Relaxed structures: WMoCuAl5

One point defect at a time was put into strained WMoCuAl5: Cu vacancy; Mo-on-W antisite; N interstitial. The perfect cell has 32 atoms. Its lattice was held, and the atoms relaxed.

WMoCuAl5 (Cmmm), under +1.5% of biaxial strain in the (110) plane (on the ordered crystal's own axes), relaxed in PBE (VASP):
{"group": "Cmmm", "cell": {"a": 5.322, "b": 5.423, "c": 8.416}, "sites": [["Al", "2b", 0, 0.5, 0], ["Al", "8m", 0.25, 0.25, 0.2622], ["Cu", "2d", 0, 0, 0.5], ["Mo", "2a", 0, 0, 0], ["W", "2c", 0, 0.5, 0.5]]}

A neutral Cu vacancy in WMoCuAl5 (Cmmm), under +1.5% of biaxial strain in the (110) plane (on the ordered crystal's own axes), 32-atom cell, relaxed in PBE (VASP):
{"group": "Fmmm", "cell": {"a": 10.643, "b": 10.847, "c": 16.831}, "sites": [["Al", "8c", 0, 0.25, 0.25], ["Al", "8d", 0.25, 0, 0.25], ["Al", "32p", 0.124, 0.1241, 0.3823], ["Al", "32p", 0.1253, 0.1252, 0.1187], ["Cu", "4a", 0, 0, 0], ["Cu", "8e", 0.25, 0.25, 0], ["Mo", "8f", 0.25, 0.25, 0.25], ["Mo", "8i", 0, 0, 0.2505], ["W", "8g", 0.2487, 0, 0.5], ["W", "8h", 0, 0.25, 0.5]]}

A neutral Mo-on-W antisite in WMoCuAl5 (Cmmm), under +1.5% of biaxial strain in the (110) plane (on the ordered crystal's own axes), 32-atom cell, relaxed in PBE (VASP):
{"group": "Fmmm", "cell": {"a": 10.643, "b": 10.847, "c": 16.831}, "sites": [["Al", "8f", 0.25, 0.25, 0.25], ["Al", "8i", 0, 0, 0.2506], ["Al", "32p", 0.125, 0.125, 0.119], ["Al", "32p", 0.125, 0.125, 0.3813], ["Cu", "8g", 0.2492, 0, 0], ["Cu", "8h", 0, 0.249, 0], ["Mo", "4b", 0, 0, 0.5], ["Mo", "8c", 0, 0.25, 0.25], ["Mo", "8d", 0.25, 0, 0.25], ["W", "4a", 0, 0, 0], ["W", "8e", 0.25, 0.25, 0]]}

A neutral N interstitial in WMoCuAl5 (Cmmm), under +1.5% of biaxial strain in the (110) plane (on the ordered crystal's own axes), 32-atom cell, relaxed in PBE (VASP):
33
Lattice="0 5.4234 5.3217 0 5.4234 -5.3217 -8.4157 0 5.3217" pbc="T T T"
Al -0.106 5.453 -2.56
Al -2.21 4.039 -1.281
Al -2.295 6.738 -1.29
Al -0.046 2.64 0.014
Cu -4.211 5.384 0.037
Al -0.106 8.023 -0.02
W -4.229 8.089 0.037
W -4.231 2.688 0.057
Mo -0.075 5.27 0.127
Mo -0.014 10.775 0.075
Al -6.211 6.736 1.324
Al -2.211 1.325 1.384
Al -6.283 4.026 1.371
Al -2.195 4.026 1.371
Al -2.211 6.728 1.358
Al -2.229 9.45 1.371
Mo -0.075 2.783 2.615
Cu -4.211 2.669 2.704
W -4.231 5.365 2.685
Al -0.046 5.413 2.727
Cu -4.218 8.105 2.692
Mo -0.014 8.124 2.667
W -4.229 10.811 2.704
Al -6.236 1.315 4.032
Al -6.212 3.976 4.033
Al -2.21 4.014 4.023
N -7.778 6.738 4.032
Al -5.951 6.738 4.032
Al -2.237 6.738 4.032
Al -6.212 9.501 4.03
Cu -4.218 5.371 5.371
Al -6.252 4.026 6.692
Al -6.211 6.74 6.739
